Relaxed structures: CdCePd

In CdCePd, every Ce atom was replaced by Y, La, Nd or Sm. Each began in the structure of CdCePd, and the atoms and the lattice relaxed within its symmetry.

CdCePd (P-62m), spin-polarized, relaxed in PBEsol (VASP):
{"group": "P-62m", "cell": {"a": 7.548, "c": 3.968}, "sites": [["Cd", "3f", 0, 0.252, 0], ["Ce", "3g", 0, 0.5914, 0.5], ["Pd", "1b", 0, 0, 0.5], ["Pd", "2c", "1/3", "2/3", 0]]}

CdNdPd (P-62m), spin-polarized, relaxed in PBEsol (VASP):
{"group": "P-62m", "cell": {"a": 7.546, "c": 4.062}, "sites": [["Cd", "3f", 0, 0.2501, 0], ["Nd", "3g", 0, 0.5915, 0.5], ["Pd", "1b", 0, 0, 0.5], ["Pd", "2c", "1/3", "2/3", 0]]}

CdSmPd (P-62m), spin-polarized, relaxed in PBEsol (VASP):
{"group": "P-62m", "cell": {"a": 7.492, "c": 4.117}, "sites": [["Cd", "3f", 0, 0.2487, 0], ["Pd", "1b", 0, 0, 0.5], ["Pd", "2c", "1/3", "2/3", 0], ["Sm", "3g", 0, 0.5895, 0.5]]}
